Relaxed structures: MgZnGa4O8

In MgZnGa4O8, every Ga atom was replaced by Al, Sc or In. Each began in the structure of MgZnGa4O8, and the atoms and the lattice relaxed within its symmetry.

MgZnAl4O8 (F-43m), relaxed in PBE (VASP):
{"group": "F-43m", "cell": {"a": 8.172}, "sites": [["Al", "16e", 0.1257, 0.1257, 0.3743], ["Mg", "4a", 0, 0, 0], ["O", "16e", 0.1106, 0.1106, 0.6106], ["O", "16e", 0.1386, 0.1386, 0.1386], ["Zn", "4d", 0.25, 0.25, 0.75]]}

MgZnSc4O8 (F-43m), relaxed in PBE (VASP):
{"group": "F-43m", "cell": {"a": 8.818}, "sites": [["Mg", "4a", 0, 0, 0], ["O", "16e", 0.1159, 0.1159, 0.3841], ["O", "16e", 0.134, 0.134, 0.866], ["Sc", "16e", 0.1255, 0.1255, 0.6255], ["Zn", "4c", 0.25, 0.25, 0.25]]}

MgZnIn4O8 (F-43m), relaxed in PBE (VASP):
{"group": "F-43m", "cell": {"a": 9.053}, "sites": [["In", "16e", 0.1254, 0.1254, 0.3746], ["Mg", "4a", 0, 0, 0], ["O", "16e", 0.1189, 0.1189, 0.6189], ["O", "16e", 0.1308, 0.1308, 0.1308], ["Zn", "4d", 0.25, 0.25, 0.75]]}

MgZnAl4O8 (F-43m), held on the lattice of MgZnGa4O8, relaxed in PBE (VASP):
{"group": "F-43m", "cell": {"a": 8.46}, "sites": [["Al", "16e", 0.1258, 0.1258, 0.3742], ["Mg", "4a", 0, 0, 0], ["O", "16e", 0.1096, 0.1096, 0.6096], ["O", "16e", 0.1399, 0.1399, 0.1399], ["Zn", "4d", 0.25, 0.25, 0.75]]}
